Relaxed structures: SrAg2GaGe

In SrAg2GaGe, every Ge atom was replaced by Si or Sn. Each began in the structure of SrAg2GaGe, and the atoms and the lattice relaxed within its symmetry.

SrAg2GaGe (I4mm), relaxed in AM05 (VASP):
{"group": "I4mm", "cell": {"a": 4.493, "c": 10.428}, "sites": [["Ag", "4b", 0, 0.5, 0.2531], ["Ga", "2a", 0, 0, 0.6214], ["Ge", "2a", 0, 0, 0.3832], ["Sr", "2a", 0, 0, 0.0003]]}

SrAg2GaGe (I4mm), relaxed in r2SCAN+D3(BJ)-ATM (our DFT code):
{"group": "I4mm", "cell": {"a": 4.505, "c": 10.487}, "sites": [["Ag", "4b", 0, 0.5, 0.2527], ["Ga", "2a", 0, 0, 0.6203], ["Ge", "2a", 0, 0, 0.3855], ["Sr", "2a", 0, 0, 0.9999]]}

SrAg2GaGe (I4mm), relaxed in r2SCAN-L (VASP):
{"group": "I4mm", "cell": {"a": 4.547, "c": 10.595}, "sites": [["Ag", "4b", 0, 0.5, 0.2525], ["Ga", "2a", 0, 0, 0.6201], ["Ge", "2a", 0, 0, 0.3863], ["Sr", "2a", 0, 0, 0.9997]]}

SrAg2GaGe (I4mm), relaxed in HSE06 (our DFT code):
{"group": "I4mm", "cell": {"a": 4.574, "c": 10.506}, "sites": [["Ag", "4b", 0, 0.5, 0.2538], ["Ga", "2a", 0, 0, 0.6207], ["Ge", "2a", 0, 0, 0.3834], ["Sr", "2a", 0, 0, 0.9994]]}

SrAg2GaGe (I4mm), relaxed in HISS (our DFT code):
{"group": "I4mm", "cell": {"a": 4.566, "c": 10.486}, "sites": [["Ag", "4b", 0, 0.5, 0.2541], ["Ga", "2a", 0, 0, 0.6195], ["Ge", "2a", 0, 0, 0.3842], ["Sr", "2a", 0, 0, 0.9991]]}

SrAg2GaGe (I4mm), relaxed in vdW-DF-cx (SIESTA):
{"group": "I4mm", "cell": {"a": 4.509, "c": 10.503}, "sites": [["Ag", "4b", 0, 0.5, 0.2524], ["Ga", "2a", 0, 0, 0.6214], ["Ge", "2a", 0, 0, 0.3844], ["Sr", "2a", 0, 0, 0.0004]]}

SrAg2GaSi (I4mm), relaxed in AM05 (VASP):
{"group": "I4mm", "cell": {"a": 4.445, "c": 10.318}, "sites": [["Ag", "4b", 0, 0.5, 0.2572], ["Ga", "2a", 0, 0, 0.6156], ["Si", "2a", 0, 0, 0.3796], ["Sr", "2a", 0, 0, 0.0015]]}

SrAg2GaSi (I4mm), relaxed in r2SCAN+D3(BJ)-ATM (our DFT code):
{"group": "I4mm", "cell": {"a": 4.465, "c": 10.364}, "sites": [["Ag", "4b", 0, 0.5, 0.2567], ["Ga", "2a", 0, 0, 0.6147], ["Si", "2a", 0, 0, 0.3815], ["Sr", "2a", 0, 0, 0.0013]]}

SrAg2GaSi (I4mm), relaxed in r2SCAN-L (VASP):
{"group": "I4mm", "cell": {"a": 4.498, "c": 10.46}, "sites": [["Ag", "4b", 0, 0.5, 0.2566], ["Ga", "2a", 0, 0, 0.6142], ["Si", "2a", 0, 0, 0.383], ["Sr", "2a", 0, 0, 0.0006]]}

SrAg2GaSi (I4mm), relaxed in HSE06 (our DFT code):
{"group": "I4mm", "cell": {"a": 4.531, "c": 10.369}, "sites": [["Ag", "4b", 0, 0.5, 0.2577], ["Ga", "2a", 0, 0, 0.6155], ["Si", "2a", 0, 0, 0.3796], ["Sr", "2a", 0, 0, 0.0005]]}

SrAg2GaSi (I4mm), relaxed in HISS (our DFT code):
{"group": "I4mm", "cell": {"a": 4.527, "c": 10.344}, "sites": [["Ag", "4b", 0, 0.5, 0.2579], ["Ga", "2a", 0, 0, 0.6147], ["Si", "2a", 0, 0, 0.3804], ["Sr", "2a", 0, 0, 0.0002]]}

SrAg2GaSi (I4mm), relaxed in vdW-DF-cx (SIESTA):
{"group": "I4mm", "cell": {"a": 4.465, "c": 10.379}, "sites": [["Ag", "4b", 0, 0.5, 0.2568], ["Ga", "2a", 0, 0, 0.6157], ["Si", "2a", 0, 0, 0.3802], ["Sr", "2a", 0, 0, 0.0016]]}

SrAg2GaSn (I4mm), relaxed in AM05 (VASP):
{"group": "I4mm", "cell": {"a": 4.617, "c": 10.817}, "sites": [["Ag", "4b", 0, 0.5, 0.2454], ["Ga", "2a", 0, 0, 0.6318], ["Sn", "2a", 0, 0, 0.3847], ["Sr", "2a", 0, 0, 0.0037]]}

SrAg2GaSn (I4mm), relaxed in HSE06 (our DFT code):
{"group": "I4mm", "cell": {"a": 4.703, "c": 10.87}, "sites": [["Ag", "4b", 0, 0.5, 0.2465], ["Ga", "2a", 0, 0, 0.6311], ["Sn", "2a", 0, 0, 0.3844], ["Sr", "2a", 0, 0, 0.0025]]}

SrAg2GaSn (I4mm), relaxed in HISS (our DFT code):
{"group": "I4mm", "cell": {"a": 4.701, "c": 10.83}, "sites": [["Ag", "4b", 0, 0.5, 0.2469], ["Ga", "2a", 0, 0, 0.6304], ["Sn", "2a", 0, 0, 0.3847], ["Sr", "2a", 0, 0, 0.0022]]}

SrAg2GaSn (I4mm), relaxed in vdW-DF-cx (SIESTA):
{"group": "I4mm", "cell": {"a": 4.629, "c": 10.878}, "sites": [["Ag", "4b", 0, 0.5, 0.2448], ["Ga", "2a", 0, 0, 0.6312], ["Sn", "2a", 0, 0, 0.386], ["Sr", "2a", 0, 0, 0.0042]]}

SrAg2GaSn (I4mm), held on the lattice of SrAg2GaGe, relaxed in r2SCAN (our DFT code):
{"group": "I4mm", "cell": {"a": 4.532, "c": 10.519}, "sites": [["Ag", "4b", 0, 0.5, 0.245], ["Ga", "2a", 0, 0, 0.6308], ["Sn", "2a", 0, 0, 0.3867], ["Sr", "2a", 0, 0, 0.0034]]}

SrAg2GaSn (I4mm), held on the lattice of SrAg2GaGe, relaxed in PBEsol (our DFT code):
{"group": "I4mm", "cell": {"a": 4.486, "c": 10.424}, "sites": [["Ag", "4b", 0, 0.5, 0.2449], ["Ga", "2a", 0, 0, 0.6314], ["Sn", "2a", 0, 0, 0.3867], ["Sr", "2a", 0, 0, 0.0031]]}

SrAg2GaSn (I4mm), held on the lattice of SrAg2GaGe, relaxed in AM05 (VASP):
{"group": "I4mm", "cell": {"a": 4.492, "c": 10.429}, "sites": [["Ag", "4b", 0, 0.5, 0.245], ["Ga", "2a", 0, 0, 0.6314], ["Sn", "2a", 0, 0, 0.3865], ["Sr", "2a", 0, 0, 0.0031]]}

SrAg2GaSn (I4mm), held on the lattice of SrAg2GaGe, relaxed in r2SCAN-L (VASP):
{"group": "I4mm", "cell": {"a": 4.547, "c": 10.594}, "sites": [["Ag", "4b", 0, 0.5, 0.245], ["Ga", "2a", 0, 0, 0.63], ["Sn", "2a", 0, 0, 0.3877], ["Sr", "2a", 0, 0, 0.0033]]}

SrAg2GaSn (I4mm), held on the lattice of SrAg2GaGe, relaxed in HSE06 (our DFT code):
{"group": "I4mm", "cell": {"a": 4.573, "c": 10.507}, "sites": [["Ag", "4b", 0, 0.5, 0.2458], ["Ga", "2a", 0, 0, 0.6311], ["Sn", "2a", 0, 0, 0.3858], ["Sr", "2a", 0, 0, 0.0024]]}

SrAg2GaSn (I4mm), held on the lattice of SrAg2GaGe, relaxed in HISS (our DFT code):
{"group": "I4mm", "cell": {"a": 4.566, "c": 10.484}, "sites": [["Ag", "4b", 0, 0.5, 0.2461], ["Ga", "2a", 0, 0, 0.6304], ["Sn", "2a", 0, 0, 0.3861], ["Sr", "2a", 0, 0, 0.0024]]}

SrAg2GaSn (I4mm), held on the lattice of SrAg2GaGe, relaxed in vdW-DF-cx (SIESTA):
{"group": "I4mm", "cell": {"a": 4.509, "c": 10.503}, "sites": [["Ag", "4b", 0, 0.5, 0.2445], ["Ga", "2a", 0, 0, 0.6309], ["Sn", "2a", 0, 0, 0.3876], ["Sr", "2a", 0, 0, 0.0034]]}
